Relaxed structures: RbTlAu2I4

Films of RbTlAu2I4 with (010) faces were cut to different thicknesses. Each has the bulk's composition, and bare surfaces. Indices refer to the conventional cell of the ordered crystal (I222). On the tetragonal axes of the simpler crystal in which Rb and Tl aren't told apart, (010) is of the type {100}. The in-plane lattice was held at the bulk's, and all atoms relaxed.

RbTlAu2I4 (I222), relaxed in r2SCAN:
{"group": "I222", "cell": {"a": 8.437, "b": 8.765, "c": 8.831}, "sites": [["Au", "4j", 0, 0.5, 0.1697], ["I", "8k", 0.2187, 0.2964, 0.7895], ["Rb", "2a", 0, 0, 0], ["Tl", "2c", 0, 0, 0.5]]}

RbTlAu2I4 (I222), relaxed in r2SCAN+rVV10:
{"group": "I222", "cell": {"a": 8.374, "b": 8.462, "c": 8.589}, "sites": [["Au", "4h", 0, 0.1749, 0.5], ["I", "8k", 0.2189, 0.2196, 0.2915], ["Rb", "2a", 0, 0, 0], ["Tl", "2d", 0, 0.5, 0]]}

The (010) surface of RbTlAu2I4 (I222), 4.3 Å film, relaxed in r2SCAN:
8
Lattice="8.8303 0 0 0 8.4382 0 0 0 16.5514" pbc="T T F"
I 6.949 1.941 6.604
I 1.882 6.498 6.604
Au 1.561 0 8.276
Au 7.269 0 8.276
Tl 0 4.219 8.276
Rb 4.415 4.219 8.276
I 1.882 1.941 9.947
I 6.949 6.498 9.947

The (010) surface of RbTlAu2I4 (I222), 4.3 Å film, relaxed in PBEsol:
8
Lattice="8.6586 0 0 0 8.2185 0 0 0 16.5514" pbc="T T F"
I 6.82 1.898 6.589
I 1.838 6.32 6.589
Au 1.482 0 8.276
Au 7.177 0 8.276
Tl 0 4.109 8.276
Rb 4.329 4.109 8.276
I 1.838 1.898 9.963
I 6.82 6.32 9.963

The (010) surface of RbTlAu2I4 (I222), 4.3 Å film, relaxed in r2SCAN+rVV10:
8
Lattice="8.4633 0 0 0 8.3732 0 0 0 16.5514" pbc="T T F"
I 6.649 1.903 6.563
I 1.814 6.47 6.563
Au 1.511 0 8.276
Au 6.952 0 8.276
Tl 0 4.187 8.276
Rb 4.232 4.187 8.276
I 1.814 1.903 9.989
I 6.649 6.47 9.989

The (010) surface of RbTlAu2I4 (I222), 8.5 Å film, relaxed in r2SCAN:
16
Lattice="8.8303 0 0 0 8.4382 0 0 0 20.8021" pbc="T T F"
I 7.322 2.401 6.444
I 1.508 6.037 6.444
Au 7.347 0.421 8.089
Au 1.483 8.017 8.089
Rb 4.415 4.219 8.201
Tl 0 4.219 8.896
I 2.015 1.512 9.727
I 6.815 6.926 9.727
I 6.43 2.707 11.075
I 2.4 5.732 11.075
Tl 4.415 0 11.906
Rb 0 0 12.601
Au 2.932 3.798 12.713
Au 5.898 4.64 12.713
I 2.907 1.818 14.359
I 5.923 6.621 14.359

The (010) surface of RbTlAu2I4 (I222), 8.5 Å film, relaxed in PBEsol:
16
Lattice="8.6586 0 0 0 8.2185 0 0 0 20.8021" pbc="T T F"
I 7.178 2.322 6.488
I 1.48 5.897 6.488
Au 7.242 0.405 8.187
Rb 4.329 4.109 8.189
Au 1.417 7.813 8.187
Tl 0 4.109 8.896
I 1.97 1.502 9.827
I 6.688 6.717 9.827
I 6.3 2.607 10.975
I 2.359 5.611 10.975
Tl 4.329 0 11.906
Rb 0 0 12.613
Au 2.912 3.704 12.615
Au 5.746 4.515 12.615
I 2.849 1.788 14.315
I 5.81 6.431 14.315

The (010) surface of RbTlAu2I4 (I222), 8.5 Å film, relaxed in r2SCAN+rVV10:
16
Lattice="8.4633 0 0 0 8.3732 0 0 0 20.8021" pbc="T T F"
I 7.004 2.32 6.41
I 1.459 6.053 6.41
Au 7.009 0.397 8.118
Au 1.454 7.977 8.118
Rb 4.232 4.187 8.177
Tl 0 4.187 8.833
I 1.972 1.523 9.774
I 6.492 6.85 9.774
I 6.203 2.664 11.028
I 2.26 5.709 11.028
Tl 4.232 0 11.969
Rb 0 0 12.625
Au 2.777 3.79 12.684
Au 5.686 4.583 12.684
I 2.773 1.867 14.392
I 5.691 6.506 14.392

The (010) surface of RbTlAu2I4 (I222), 12.8 Å film, relaxed in r2SCAN:
24
Lattice="8.8303 0 0 0 8.4382 0 0 0 25.0528" pbc="T T F"
I 7.464 2.318 6.47
I 1.366 6.12 6.47
Rb 4.415 4.219 7.967
Au 7.367 0.324 8.114
Au 1.464 8.114 8.114
Tl 0 4.219 8.968
I 2.119 1.577 9.761
I 6.711 6.862 9.761
I 6.246 2.391 10.744
I 2.584 6.047 10.744
Rb 0 0 12.526
Tl 4.415 0 12.526
Au 2.915 4.219 12.526
Au 5.916 4.219 12.526
I 2.584 2.391 14.309
I 6.246 6.047 14.309
I 6.711 1.577 15.291
I 2.119 6.862 15.291
Tl 0 4.219 16.084
Au 1.464 0.324 16.939
Au 7.367 8.114 16.939
Rb 4.415 4.219 17.086
I 1.366 2.318 18.582
I 7.464 6.12 18.582

The (010) surface of RbTlAu2I4 (I222), 12.8 Å film, relaxed in PBEsol:
24
Lattice="8.6586 0 0 0 8.2185 0 0 0 25.0528" pbc="T T F"
I 7.333 2.254 6.589
I 1.325 5.964 6.589
Rb 4.329 4.109 8.032
Au 7.238 0.316 8.276
Au 1.42 7.902 8.276
Tl 0 4.109 9.059
I 2.106 1.574 9.899
I 6.553 6.644 9.899
I 6.136 2.307 10.735
I 2.523 5.911 10.735
Rb 0 0 12.526
Tl 4.329 0 12.526
Au 2.883 4.109 12.526
Au 5.776 4.109 12.526
I 2.523 2.307 14.318
I 6.136 5.911 14.318
I 6.553 1.574 15.153
I 2.106 6.644 15.153
Tl 0 4.109 15.994
Au 1.42 0.316 16.777
Au 7.238 7.902 16.777
Rb 4.329 4.109 17.021
I 1.325 2.254 18.464
I 7.333 5.964 18.464

The (010) surface of RbTlAu2I4 (I222), 12.8 Å film, relaxed in r2SCAN+rVV10:
24
Lattice="8.4633 0 0 0 8.3732 0 0 0 25.0528" pbc="T T F"
I 7.148 2.256 6.474
I 1.315 6.118 6.474
Rb 4.232 4.187 7.98
Au 7.021 0.306 8.164
Au 1.442 8.067 8.164
Tl 0 4.187 8.969
I 2.081 1.579 9.831
I 6.382 6.794 9.831
I 6.045 2.362 10.747
I 2.418 6.011 10.747
Rb 0 0 12.526
Tl 4.232 0 12.526
Au 2.744 4.187 12.526
Au 5.72 4.187 12.526
I 2.418 2.362 14.306
I 6.045 6.011 14.306
I 6.382 1.579 15.222
I 2.081 6.794 15.222
Tl 0 4.187 16.084
Au 1.442 0.306 16.889
Au 7.021 8.067 16.889
Rb 4.232 4.187 17.072
I 1.315 2.256 18.579
I 7.148 6.118 18.579
